Relaxed structures: GaAl3As4

One point defect at a time was put into GaAl3As4: Al vacancy (site 2 of 6); As vacancy (site 8 of 8). The perfect cell has 48 atoms. Its lattice was held, and the atoms relaxed.

GaAl3As4 (R3m), relaxed in r2SCAN:
{"group": "R3m", "cell": {"a": 4.013, "c": 78.629}, "sites": [["Al", "3a", 0, 0, 0.125], ["Al", "3a", 0, 0, 0.25], ["Al", "3a", 0, 0, 0.3749], ["Al", "3a", 0, 0, 0.5], ["Al", "3a", 0, 0, 0.7499], ["Al", "3a", 0, 0, 0.875], ["As", "3a", 0, 0, 0.0312], ["As", "3a", 0, 0, 0.1562], ["As", "3a", 0, 0, 0.2813], ["As", "3a", 0, 0, 0.4062], ["As", "3a", 0, 0, 0.5313], ["As", "3a", 0, 0, 0.6563], ["As", "3a", 0, 0, 0.7812], ["As", "3a", 0, 0, 0.9063], ["Ga", "3a", 0, 0, 0.6251], ["Ga", "3a", 0, 0, 0]]}

GaAl3As4 (R3m), relaxed in PBEsol:
{"group": "R3m", "cell": {"a": 4.01, "c": 78.564}, "sites": [["Al", "3a", 0, 0, 0.125], ["Al", "3a", 0, 0, 0.2501], ["Al", "3a", 0, 0, 0.3749], ["Al", "3a", 0, 0, 0.5], ["Al", "3a", 0, 0, 0.7499], ["Al", "3a", 0, 0, 0.8751], ["As", "3a", 0, 0, 0.0312], ["As", "3a", 0, 0, 0.1563], ["As", "3a", 0, 0, 0.2814], ["As", "3a", 0, 0, 0.4062], ["As", "3a", 0, 0, 0.5313], ["As", "3a", 0, 0, 0.6563], ["As", "3a", 0, 0, 0.7812], ["As", "3a", 0, 0, 0.9064], ["Ga", "3a", 0, 0, 0.6251], ["Ga", "3a", 0, 0, 0]]}

GaAl3As4 (R3m), relaxed in r2SCAN+rVV10:
{"group": "R3m", "cell": {"a": 4.003, "c": 78.422}, "sites": [["Al", "3a", 0, 0, 0.125], ["Al", "3a", 0, 0, 0.2501], ["Al", "3a", 0, 0, 0.3748], ["Al", "3a", 0, 0, 0.5], ["Al", "3a", 0, 0, 0.7499], ["Al", "3a", 0, 0, 0.8751], ["As", "3a", 0, 0, 0.0312], ["As", "3a", 0, 0, 0.1563], ["As", "3a", 0, 0, 0.2814], ["As", "3a", 0, 0, 0.4062], ["As", "3a", 0, 0, 0.5313], ["As", "3a", 0, 0, 0.6563], ["As", "3a", 0, 0, 0.7812], ["As", "3a", 0, 0, 0.9064], ["Ga", "3a", 0, 0, 0.6251], ["Ga", "3a", 0, 0, 0]]}

A neutral Al vacancy (site 2 of 6) in GaAl3As4 (R3m), 48-atom cell, relaxed in r2SCAN:
47
Lattice="6.0202 -3.4757 0 0 6.9515 0 -2.0067 1.1586 26.2095" pbc="T T T"
Ga -0.001 0.001 0.026
Ga 4.013 0.001 0.02
Ga 2.006 3.476 0.02
As 2.008 -1.159 0.845
As -0.001 2.321 0.845
As 4.01 2.316 0.845
Ga 2.005 -1.158 3.311
Ga -0.001 2.317 3.311
Ga 4.013 2.318 3.311
As 4.02 -2.321 4.13
As 1.998 1.155 4.13
As -0.001 4.644 4.13
Al 4.039 -2.332 6.619
Al 1.978 1.144 6.62
Al -0.001 4.666 6.62
As 4.012 0.001 7.372
As 2.006 3.477 7.372
As -0.002 0.001 7.475
Al 4.013 -0.001 9.836
Al 2.007 3.476 9.836
As 1.883 -1.087 10.575
As 0.001 2.175 10.574
As 4.137 2.388 10.574
Al 1.992 -1.15 13.03
Al 0.002 2.297 13.03
Al 4.032 2.326 13.03
As 4.011 -2.315 13.886
As 2.013 1.16 13.886
As 0.002 4.628 13.886
Al 4.011 -2.316 16.348
Al 2.012 1.16 16.347
Al 0.001 4.629 16.347
As 0.001 -0.001 17.176
As 4.015 0 17.186
As 2.008 3.475 17.186
Al 0.001 0 19.642
Al 4.014 0 19.647
Al 2.007 3.475 19.647
As 2.007 -1.159 20.477
As 0 2.316 20.477
As 4.015 2.318 20.477
Al 2.006 -1.158 22.944
Al 0 2.316 22.944
Al 4.014 2.318 22.944
As 4.013 -2.317 23.768
As 2.007 1.159 23.764
As 0 4.634 23.764

A neutral Al vacancy (site 2 of 6) in GaAl3As4 (R3m), 48-atom cell, relaxed in PBEsol:
47
Lattice="6.0157 -3.4732 0 0 6.9463 0 -2.0052 1.1577 26.188" pbc="T T T"
Ga -0.001 0.001 0.044
Ga 4.01 0.001 0.033
Ga 2.004 3.473 0.033
As 2.008 -1.159 0.862
As -0.001 2.321 0.863
As 4.006 2.313 0.863
Ga 2.006 -1.158 3.331
Ga -0.001 2.319 3.332
Ga 4.007 2.315 3.332
As 4.021 -2.322 4.155
As 1.992 1.151 4.155
As -0.001 4.645 4.155
Al 4.065 -2.347 6.646
Al 1.949 1.126 6.647
Al -0.001 4.696 6.647
As 4.01 0 7.372
As 2.004 3.474 7.372
As -0.001 0.001 7.64
Al 4.011 0 9.837
Al 2.006 3.473 9.837
As 1.816 -1.049 10.514
As 0 2.095 10.513
As 4.201 2.425 10.513
Al 1.987 -1.147 12.977
Al 0.001 2.291 12.977
Al 4.032 2.326 12.977
As 4.004 -2.312 13.842
As 2.015 1.162 13.841
As 0.002 4.621 13.841
Al 4.005 -2.313 16.308
Al 2.012 1.161 16.307
Al 0.001 4.623 16.307
As 0.001 -0.001 17.138
As 4.011 0 17.154
As 2.006 3.473 17.154
Al 0 0 19.61
Al 4.011 0 19.62
Al 2.005 3.473 19.62
As 2.005 -1.157 20.455
As 0 2.313 20.455
As 4.012 2.317 20.455
Al 2.005 -1.158 22.926
Al -0.001 2.314 22.926
Al 4.011 2.317 22.926
As 4.01 -2.315 23.761
As 2.005 1.158 23.753
As 0 4.631 23.753

A neutral Al vacancy (site 2 of 6) in GaAl3As4 (R3m), 48-atom cell, relaxed in r2SCAN+rVV10:
47
Lattice="6.0042 -3.4665 0 0 6.9331 0 -2.0014 1.1555 26.1406" pbc="T T T"
Ga -0.001 0.001 0.033
Ga 4.002 0.001 0.025
Ga 2.001 3.467 0.025
As 2.003 -1.157 0.848
As -0.001 2.315 0.849
As 3.999 2.31 0.849
Ga 2.001 -1.155 3.307
Ga -0.001 2.312 3.307
Ga 4.001 2.311 3.307
As 4.01 -2.315 4.124
As 1.991 1.151 4.124
As -0.001 4.633 4.124
Al 4.035 -2.33 6.607
Al 1.966 1.137 6.609
Al -0.001 4.662 6.609
As 4.001 0.001 7.35
As 2 3.468 7.35
As -0.002 0.001 7.498
Al 4.003 -0.001 9.809
Al 2.002 3.467 9.809
As 1.858 -1.073 10.531
As 0 2.145 10.529
As 4.147 2.394 10.529
Al 1.985 -1.146 12.984
Al 0.002 2.288 12.984
Al 4.024 2.321 12.984
As 3.998 -2.308 13.841
As 2.01 1.158 13.84
As 0.002 4.613 13.84
Al 3.999 -2.309 16.299
Al 2.007 1.158 16.298
Al 0.001 4.616 16.298
As 0.002 -0.001 17.126
As 4.004 0 17.138
As 2.002 3.466 17.138
Al 0.001 0 19.587
Al 4.003 0 19.595
Al 2.002 3.466 19.595
As 2.001 -1.156 20.425
As 0 2.309 20.425
As 4.004 2.312 20.425
Al 2.001 -1.155 22.887
Al -0.001 2.31 22.887
Al 4.003 2.312 22.887
As 4.002 -2.311 23.712
As 2.002 1.156 23.707
As 0 4.622 23.707

A neutral As vacancy (site 8 of 8) in GaAl3As4 (R3m), 48-atom cell, spin-polarized, relaxed in r2SCAN:
47
Lattice="6.0202 -3.4757 0 0 6.9515 0 -2.0067 1.1586 26.2095" pbc="T T T"
As 0.156 2.303 0.671
As 2.097 5.665 0.671
As 4.074 2.282 0.754
Ga 0.101 2.304 3.152
Ga 4.048 2.297 3.207
Ga 2.069 5.712 3.152
As 4.095 -2.333 4.011
As 2.061 1.096 4.011
As 0.051 4.605 4.021
Al 4.056 -2.33 6.487
Al 2.039 1.128 6.487
Al 0.036 4.614 6.495
As 4.046 -0.017 7.335
As 2.045 3.454 7.318
As 0.031 6.932 7.335
Al 0.009 -0.004 9.809
Al 4.021 -0.005 9.809
Al 2.017 3.47 9.798
As 0.008 2.316 10.647
As 4.019 2.314 10.646
As 2.011 5.787 10.647
Al -0.018 2.331 13.124
Al 3.995 2.328 13.12
Al 1.986 5.801 13.124
As 3.993 -2.305 13.959
As 1.986 1.17 13.959
As -0.026 4.649 13.972
Al 3.97 -2.292 16.433
Al 1.963 1.184 16.433
Al -0.053 4.665 16.453
As -0.043 0.042 17.287
As 3.956 0.016 17.287
As 1.958 3.504 17.268
Al 1.916 3.528 19.739
Al 3.928 0.019 19.768
Al -0.059 0.064 19.768
As 3.948 2.355 20.516
As -0.071 2.403 20.643
As 1.897 5.812 20.643
Al 4.032 2.307 22.962
Al -0.072 2.539 23.149
Al 1.778 5.744 23.149
As 1.956 1.201 23.77
As 3.951 4.657 23.77
Ga 0.17 4.536 25.754
Ga 2.096 1.117 26.206
Ga -1.925 8.053 26.206

A neutral As vacancy (site 8 of 8) in GaAl3As4 (R3m), 48-atom cell, spin-polarized, relaxed in PBEsol:
47
Lattice="6.0157 -3.4732 0 0 6.9463 0 -2.0052 1.1577 26.188" pbc="T T T"
As 0.165 2.307 0.647
As 2.095 5.65 0.647
As 4.055 2.29 0.729
Ga 0.104 2.308 3.128
Ga 2.064 5.702 3.128
Ga 4.034 2.302 3.185
As 4.094 -2.326 3.987
As 2.056 1.091 3.987
As 0.042 4.606 3.996
Al 4.053 -2.326 6.466
Al 2.035 1.126 6.466
Al 0.032 4.612 6.474
As 4.041 -0.016 7.321
As 2.042 3.452 7.297
As 0.029 6.928 7.321
Al 0.009 -0.004 9.797
Al 4.018 -0.006 9.797
Al 2.016 3.467 9.781
As 0.009 2.315 10.638
As 4.016 2.312 10.636
As 2.01 5.781 10.638
Al -0.015 2.329 13.117
Al 3.995 2.324 13.112
Al 1.986 5.794 13.117
As 3.993 -2.305 13.954
As 1.988 1.168 13.954
As -0.023 4.644 13.973
Al 3.972 -2.293 16.43
Al 1.967 1.18 16.43
Al -0.048 4.659 16.458
As -0.037 0.041 17.291
As 3.956 0.012 17.291
As 1.964 3.497 17.273
Al 1.917 3.524 19.749
Al 3.929 0.011 19.774
Al -0.05 0.065 19.774
As 3.956 2.347 20.522
As -0.068 2.401 20.66
As 1.897 5.804 20.66
Al 4.062 2.285 22.973
Al -0.083 2.583 23.169
Al 1.732 5.727 23.169
As 1.954 1.208 23.744
As 3.941 4.65 23.744
Ga 0.163 4.537 25.664
Ga 2.095 1.117 26.173
Ga -1.925 8.046 26.173

A neutral As vacancy (site 8 of 8) in GaAl3As4 (R3m), 48-atom cell, spin-polarized, relaxed in r2SCAN+rVV10:
47
Lattice="6.0042 -3.4665 0 0 6.9331 0 -2.0014 1.1555 26.1406" pbc="T T T"
As 0.162 2.3 0.66
As 4.055 2.281 0.74
As 2.091 5.643 0.66
Ga 0.103 2.301 3.134
Ga 2.062 5.693 3.134
Ga 4.032 2.294 3.187
As 4.086 -2.325 3.989
As 2.055 1.091 3.989
As 0.046 4.595 3.999
Al 4.046 -2.323 6.461
Al 2.033 1.124 6.461
Al 0.034 4.602 6.468
As 4.035 -0.017 7.31
As 2.039 3.445 7.29
As 0.031 6.914 7.31
Al 0.008 -0.004 9.78
Al 4.011 -0.005 9.78
Al 2.011 3.461 9.767
As 0.008 2.31 10.618
As 4.008 2.308 10.616
As 2.006 5.771 10.618
Al -0.017 2.326 13.09
Al 3.984 2.322 13.086
Al 1.98 5.785 13.09
As 3.983 -2.299 13.926
As 1.981 1.167 13.926
As -0.026 4.637 13.941
Al 3.96 -2.286 16.395
Al 1.958 1.18 16.395
Al -0.052 4.652 16.419
As 1.954 3.494 17.231
As -0.042 0.042 17.251
As 3.945 0.015 17.251
Al 3.917 0.016 19.728
Al -0.057 0.066 19.728
Al 1.913 3.518 19.699
As 3.942 2.346 20.476
As -0.07 2.399 20.604
As 1.89 5.794 20.604
Al 4.034 2.293 22.92
Al -0.072 2.547 23.107
Al 1.761 5.721 23.107
As 1.952 1.197 23.708
As 3.942 4.644 23.708
Ga 0.167 4.526 25.649
Ga 2.091 1.113 26.136
Ga -1.92 8.032 26.136
